Relaxed structures: HfSnS2Se2

In HfSnS2Se2, one Sn atom in 8 (next to 6 Se) was replaced by Sb, Ta or Pb. All runs used one cell of 48 atoms, in which the atoms and the lattice relaxed.

HfSnS2Se2 (P3m1), relaxed in r2SCAN+D3(BJ):
{"group": "P3m1", "cell": {"a": 3.724, "c": 24.302}, "sites": [["Hf", "1a", 0, 0, 0.0087], ["Hf", "1a", 0, 0, 0.2466], ["S", "1b", "1/3", "2/3", 0.0649], ["S", "1b", "1/3", "2/3", 0.3039], ["S", "1c", "2/3", "1/3", 0.1892], ["S", "1c", "2/3", "1/3", 0.689], ["Se", "1b", "1/3", "2/3", 0.5632], ["Se", "1b", "1/3", "2/3", 0.8143], ["Se", "1c", "2/3", "1/3", 0.4312], ["Se", "1c", "2/3", "1/3", 0.9432], ["Sn", "1a", 0, 0, 0.4973], ["Sn", "1a", 0, 0, 0.7486]]}

HfSnS2Se2 (P3m1), relaxed in rVV10:
{"group": "P3m1", "cell": {"a": 3.787, "c": 24.075}, "sites": [["Hf", "1a", 0, 0, 0.7536], ["Hf", "1a", 0, 0, 0.991], ["S", "1b", "1/3", "2/3", 0.6954], ["S", "1b", "1/3", "2/3", 0.9343], ["S", "1c", "2/3", "1/3", 0.3138], ["S", "1c", "2/3", "1/3", 0.8117], ["Se", "1b", "1/3", "2/3", 0.1838], ["Se", "1b", "1/3", "2/3", 0.4335], ["Se", "1c", "2/3", "1/3", 0.0583], ["Se", "1c", "2/3", "1/3", 0.5705], ["Sn", "1a", 0, 0, 0.2521], ["Sn", "1a", 0, 0, 0.502]]}

HfSnS2Se2 (P3m1), relaxed in r2SCAN+rVV10:
{"group": "P3m1", "cell": {"a": 3.724, "c": 24.315}, "sites": [["Hf", "1a", 0, 0, 0.0087], ["Hf", "1a", 0, 0, 0.2464], ["S", "1b", "1/3", "2/3", 0.065], ["S", "1b", "1/3", "2/3", 0.3038], ["S", "1c", "2/3", "1/3", 0.189], ["S", "1c", "2/3", "1/3", 0.689], ["Se", "1b", "1/3", "2/3", 0.5633], ["Se", "1b", "1/3", "2/3", 0.8146], ["Se", "1c", "2/3", "1/3", 0.4311], ["Se", "1c", "2/3", "1/3", 0.9431], ["Sn", "1a", 0, 0, 0.4972], ["Sn", "1a", 0, 0, 0.7487]]}

Sb substituting for Sn (next to 6 Se) in HfSnS2Se2 (P3m1), 1 in 8, spin-polarized, relaxed in r2SCAN+D3(BJ):
{"group": "P3m1", "cell": {"a": 7.449, "c": 24.325}, "sites": [["Hf", "1a", 0, 0, 0.0086], ["Hf", "1a", 0, 0, 0.2463], ["Hf", "3d", 0, 0.5, 0.2461], ["Hf", "3d", 0.5, 0, 0.0086], ["S", "1b", "1/3", "2/3", 0.1888], ["S", "1b", "1/3", "2/3", 0.6895], ["S", "1c", "2/3", "1/3", 0.0648], ["S", "1c", "2/3", "1/3", 0.3032], ["S", "3d", 0.1667, 0.3333, 0.0648], ["S", "3d", 0.1667, 0.3335, 0.3034], ["S", "3d", 0.3331, 0.1666, 0.1889], ["S", "3d", 0.3334, 0.1667, 0.6894], ["Sb", "1a", 0, 0, 0.4972], ["Se", "1b", "1/3", "2/3", 0.4316], ["Se", "1b", "1/3", "2/3", 0.9432], ["Se", "1c", "2/3", "1/3", 0.5631], ["Se", "1c", "2/3", "1/3", 0.8147], ["Se", "3d", 0.1665, 0.3331, 0.8147], ["Se", "3d", 0.1695, 0.339, 0.5643], ["Se", "3d", 0.3333, 0.1667, 0.9432], ["Se", "3d", 0.3396, 0.1698, 0.4302], ["Sn", "1a", 0, 0, 0.7489], ["Sn", "3d", 0.5, 0, 0.749], ["Sn", "3d", 0.5, 0, 0.4974]]}

Sb substituting for Sn (next to 6 Se) in HfSnS2Se2 (P3m1), 1 in 8, spin-polarized, relaxed in rVV10:
{"group": "P3m1", "cell": {"a": 7.575, "c": 24.118}, "sites": [["Hf", "1a", 0, 0, 0.0089], ["Hf", "1a", 0, 0, 0.2461], ["Hf", "3d", 0.0001, 0.5, 0.2459], ["Hf", "3d", 0.5, 0, 0.0089], ["S", "1b", "1/3", "2/3", 0.1878], ["S", "1b", "1/3", "2/3", 0.6866], ["S", "1c", "2/3", "1/3", 0.0656], ["S", "1c", "2/3", "1/3", 0.3038], ["S", "3d", 0.1667, 0.3334, 0.0657], ["S", "3d", 0.1668, 0.3336, 0.3041], ["S", "3d", 0.3331, 0.1665, 0.1879], ["S", "3d", 0.3334, 0.1667, 0.6866], ["Sb", "1a", 0, 0, 0.4979], ["Se", "1b", "1/3", "2/3", 0.4299], ["Se", "1b", "1/3", "2/3", 0.9418], ["Se", "1c", "2/3", "1/3", 0.5664], ["Se", "1c", "2/3", "1/3", 0.8167], ["Se", "3d", 0.1664, 0.3328, 0.8166], ["Se", "3d", 0.1688, 0.3376, 0.5676], ["Se", "3d", 0.3333, 0.1667, 0.9418], ["Se", "3d", 0.3389, 0.1694, 0.4284], ["Sn", "1a", 0, 0, 0.7482], ["Sn", "3d", 0.5, 0, 0.4982], ["Sn", "3d", 0.5, 0.0001, 0.7485]]}

Sb substituting for Sn (next to 6 Se) in HfSnS2Se2 (P3m1), 1 in 8, spin-polarized, relaxed in r2SCAN+rVV10:
{"group": "P3m1", "cell": {"a": 7.451, "c": 24.346}, "sites": [["Hf", "1a", 0, 0, 0.0087], ["Hf", "1a", 0, 0, 0.2461], ["Hf", "3d", 0, 0.5, 0.246], ["Hf", "3d", 0.5, 0, 0.0086], ["S", "1b", "1/3", "2/3", 0.1886], ["S", "1b", "1/3", "2/3", 0.6896], ["S", "1c", "2/3", "1/3", 0.0649], ["S", "1c", "2/3", "1/3", 0.3031], ["S", "3d", 0.1667, 0.3333, 0.0649], ["S", "3d", 0.1668, 0.3335, 0.3033], ["S", "3d", 0.3331, 0.1666, 0.1887], ["S", "3d", 0.3334, 0.1667, 0.6895], ["Sb", "1a", 0, 0, 0.4971], ["Se", "1b", "1/3", "2/3", 0.4314], ["Se", "1b", "1/3", "2/3", 0.9432], ["Se", "1c", "2/3", "1/3", 0.563], ["Se", "1c", "2/3", "1/3", 0.815], ["Se", "3d", 0.1665, 0.333, 0.8149], ["Se", "3d", 0.1695, 0.3389, 0.5642], ["Se", "3d", 0.3333, 0.1667, 0.9432], ["Se", "3d", 0.3395, 0.1698, 0.4301], ["Sn", "1a", 0, 0, 0.7491], ["Sn", "3d", 0.5, 0, 0.7492], ["Sn", "3d", 0.5, 0, 0.4973]]}

Ta substituting for Sn (next to 6 Se) in HfSnS2Se2 (P3m1), 1 in 8, spin-polarized, relaxed in r2SCAN+D3(BJ):
{"group": "P3m1", "cell": {"a": 7.44, "c": 24.239}, "sites": [["Hf", "1a", 0, 0, 0.0085], ["Hf", "1a", 0, 0, 0.2469], ["Hf", "3d", 0, 0.5, 0.0085], ["Hf", "3d", 0.5001, 0.0001, 0.2471], ["S", "1b", "1/3", "2/3", 0.1895], ["S", "1b", "1/3", "2/3", 0.688], ["S", "1c", "2/3", "1/3", 0.065], ["S", "1c", "2/3", "1/3", 0.3047], ["S", "3d", 0.1666, 0.3332, 0.3045], ["S", "3d", 0.1667, 0.3333, 0.065], ["S", "3d", 0.3331, 0.1665, 0.6879], ["S", "3d", 0.3335, 0.1668, 0.1894], ["Se", "1b", "1/3", "2/3", 0.43], ["Se", "1b", "1/3", "2/3", 0.9428], ["Se", "1c", "2/3", "1/3", 0.5633], ["Se", "1c", "2/3", "1/3", 0.8137], ["Se", "3d", 0.1635, 0.3269, 0.5631], ["Se", "3d", 0.1667, 0.3333, 0.8138], ["Se", "3d", 0.3104, 0.1552, 0.4333], ["Se", "3d", 0.3333, 0.1667, 0.9428], ["Sn", "1a", 0, 0, 0.7479], ["Sn", "3d", 0.0001, 0.5001, 0.7478], ["Sn", "3d", 0.5025, 0.005, 0.4945], ["Ta", "1a", 0, 0, 0.5067]]}

Ta substituting for Sn (next to 6 Se) in HfSnS2Se2 (P3m1), 1 in 8, spin-polarized, relaxed in rVV10:
{"group": "P3m1", "cell": {"a": 7.564, "c": 24.064}, "sites": [["Hf", "1a", 0, 0, 0.0089], ["Hf", "1a", 0, 0, 0.2463], ["Hf", "3d", 0.5, 0, 0.0089], ["Hf", "3d", 0.5001, 0.0002, 0.2468], ["S", "1b", "1/3", "2/3", 0.1885], ["S", "1b", "1/3", "2/3", 0.6858], ["S", "1c", "2/3", "1/3", 0.0658], ["S", "1c", "2/3", "1/3", 0.3053], ["S", "3d", 0.1666, 0.3331, 0.3048], ["S", "3d", 0.1667, 0.3333, 0.0658], ["S", "3d", 0.3332, 0.1666, 0.6855], ["S", "3d", 0.3337, 0.1668, 0.1883], ["Se", "1b", "1/3", "2/3", 0.4272], ["Se", "1b", "1/3", "2/3", 0.9415], ["Se", "1c", "2/3", "1/3", 0.5659], ["Se", "1c", "2/3", "1/3", 0.8159], ["Se", "3d", 0.1633, 0.3266, 0.5662], ["Se", "3d", 0.1665, 0.333, 0.816], ["Se", "3d", 0.3027, 0.1514, 0.4319], ["Se", "3d", 0.3333, 0.1667, 0.9415], ["Sn", "1a", 0, 0, 0.7475], ["Sn", "3d", 0.0002, 0.5001, 0.7476], ["Sn", "3d", 0.5036, 0.0071, 0.4933], ["Ta", "1a", 0, 0, 0.5113]]}

Ta substituting for Sn (next to 6 Se) in HfSnS2Se2 (P3m1), 1 in 8, spin-polarized, relaxed in r2SCAN+rVV10:
{"group": "P3m1", "cell": {"a": 7.442, "c": 24.258}, "sites": [["Hf", "1a", 0, 0, 0.0085], ["Hf", "1a", 0, 0, 0.2467], ["Hf", "3d", 0, 0.5, 0.0085], ["Hf", "3d", 0.5001, 0.0001, 0.247], ["S", "1b", "1/3", "2/3", 0.1893], ["S", "1b", "1/3", "2/3", 0.6881], ["S", "1c", "2/3", "1/3", 0.065], ["S", "1c", "2/3", "1/3", 0.3047], ["S", "3d", 0.1666, 0.3332, 0.3044], ["S", "3d", 0.1667, 0.3333, 0.065], ["S", "3d", 0.333, 0.1665, 0.688], ["S", "3d", 0.3335, 0.1668, 0.1892], ["Se", "1b", "1/3", "2/3", 0.4299], ["Se", "1b", "1/3", "2/3", 0.9428], ["Se", "1c", "2/3", "1/3", 0.5633], ["Se", "1c", "2/3", "1/3", 0.8139], ["Se", "3d", 0.1635, 0.3269, 0.563], ["Se", "3d", 0.1667, 0.3333, 0.814], ["Se", "3d", 0.3103, 0.1551, 0.4332], ["Se", "3d", 0.3333, 0.1667, 0.9428], ["Sn", "1a", 0, 0, 0.7481], ["Sn", "3d", 0.0002, 0.5001, 0.7479], ["Sn", "3d", 0.5025, 0.005, 0.4945], ["Ta", "1a", 0, 0, 0.5067]]}

Pb substituting for Sn (next to 6 Se) in HfSnS2Se2 (P3m1), 1 in 8, relaxed in r2SCAN+D3(BJ):
{"group": "P3m1", "cell": {"a": 7.461, "c": 24.299}, "sites": [["Hf", "1a", 0, 0, 0.0086], ["Hf", "1a", 0, 0, 0.2462], ["Hf", "3d", 0, 0.5, 0.0086], ["Hf", "3d", 0, 0.5, 0.2461], ["Pb", "1a", 0, 0, 0.4975], ["S", "1b", "1/3", "2/3", 0.1888], ["S", "1b", "1/3", "2/3", 0.6896], ["S", "1c", "2/3", "1/3", 0.0647], ["S", "1c", "2/3", "1/3", 0.3031], ["S", "3d", 0.1667, 0.3333, 0.0647], ["S", "3d", 0.1667, 0.3335, 0.3033], ["S", "3d", 0.3332, 0.1666, 0.1889], ["S", "3d", 0.3334, 0.1667, 0.6894], ["Se", "1b", "1/3", "2/3", 0.4311], ["Se", "1b", "1/3", "2/3", 0.9432], ["Se", "1c", "2/3", "1/3", 0.5636], ["Se", "1c", "2/3", "1/3", 0.8147], ["Se", "3d", 0.1666, 0.3332, 0.8147], ["Se", "3d", 0.1714, 0.3428, 0.5648], ["Se", "3d", 0.3333, 0.1667, 0.9432], ["Se", "3d", 0.3428, 0.1714, 0.43], ["Sn", "1a", 0, 0, 0.7489], ["Sn", "3d", 0.5, 0, 0.4974], ["Sn", "3d", 0.5, 0.0001, 0.749]]}

Pb substituting for Sn (next to 6 Se) in HfSnS2Se2 (P3m1), 1 in 8, relaxed in rVV10:
{"group": "P3m1", "cell": {"a": 7.584, "c": 24.139}, "sites": [["Hf", "1a", 0, 0, 0.0089], ["Hf", "1a", 0, 0, 0.2458], ["Hf", "3d", 0, 0.5, 0.0089], ["Hf", "3d", 0, 0.5, 0.2454], ["Pb", "1a", 0, 0, 0.4976], ["S", "1b", "1/3", "2/3", 0.1874], ["S", "1b", "1/3", "2/3", 0.6875], ["S", "1c", "2/3", "1/3", 0.0654], ["S", "1c", "2/3", "1/3", 0.3029], ["S", "3d", 0.1667, 0.3333, 0.0654], ["S", "3d", 0.1669, 0.3338, 0.3035], ["S", "3d", 0.3327, 0.1663, 0.1876], ["S", "3d", 0.3338, 0.1669, 0.6871], ["Se", "1b", "1/3", "2/3", 0.4294], ["Se", "1b", "1/3", "2/3", 0.9419], ["Se", "1c", "2/3", "1/3", 0.5671], ["Se", "1c", "2/3", "1/3", 0.8169], ["Se", "3d", 0.1665, 0.3329, 0.8169], ["Se", "3d", 0.1727, 0.3454, 0.5682], ["Se", "3d", 0.3333, 0.1667, 0.9419], ["Se", "3d", 0.3475, 0.1738, 0.4279], ["Sn", "1a", 0, 0, 0.7486], ["Sn", "3d", 0, 0.5, 0.4984], ["Sn", "3d", 0.5, 0, 0.7489]]}

Pb substituting for Sn (next to 6 Se) in HfSnS2Se2 (P3m1), 1 in 8, relaxed in r2SCAN+rVV10:
{"group": "P3m1", "cell": {"a": 7.462, "c": 24.318}, "sites": [["Hf", "1a", 0, 0, 0.0086], ["Hf", "1a", 0, 0, 0.2462], ["Hf", "3d", 0, 0.5, 0.0086], ["Hf", "3d", 0, 0.5, 0.246], ["Pb", "1a", 0, 0, 0.4974], ["S", "1b", "1/3", "2/3", 0.1887], ["S", "1b", "1/3", "2/3", 0.6896], ["S", "1c", "2/3", "1/3", 0.0648], ["S", "1c", "2/3", "1/3", 0.3031], ["S", "3d", 0.1667, 0.3333, 0.0648], ["S", "3d", 0.1667, 0.3335, 0.3033], ["S", "3d", 0.3331, 0.1666, 0.1888], ["S", "3d", 0.3334, 0.1667, 0.6895], ["Se", "1b", "1/3", "2/3", 0.431], ["Se", "1b", "1/3", "2/3", 0.9432], ["Se", "1c", "2/3", "1/3", 0.5636], ["Se", "1c", "2/3", "1/3", 0.8149], ["Se", "3d", 0.1666, 0.3333, 0.8148], ["Se", "3d", 0.1715, 0.3429, 0.5647], ["Se", "3d", 0.3333, 0.1667, 0.9432], ["Se", "3d", 0.3428, 0.1714, 0.4299], ["Sn", "1a", 0, 0, 0.749], ["Sn", "3d", 0.5, 0, 0.4973], ["Sn", "3d", 0.5, 0.0001, 0.7491]]}
